Relaxed structures: GdY2N3

In GdY2N3, every Gd atom was replaced by Sc, La or Lu. Each began in the structure of GdY2N3, and the atoms and the lattice relaxed within its symmetry.

LuY2N3 (P-3m1), relaxed in PBEsol (VASP):
{"group": "P-3m1", "cell": {"a": 3.396, "c": 8.32}, "sites": [["Lu", "1a", 0, 0, 0], ["N", "1b", 0, 0, 0.5], ["N", "2d", "1/3", "2/3", 0.8394], ["Y", "2d", "1/3", "2/3", 0.3306]]}

ScY2N3 (P-3m1), held on the lattice of GdY2N3, relaxed in PBEsol (VASP):
{"group": "P-3m1", "cell": {"a": 3.449, "c": 8.452}, "sites": [["N", "1b", 0, 0, 0.5], ["N", "2d", "1/3", "2/3", 0.8443], ["Sc", "1a", 0, 0, 0], ["Y", "2d", "1/3", "2/3", 0.3272]]}
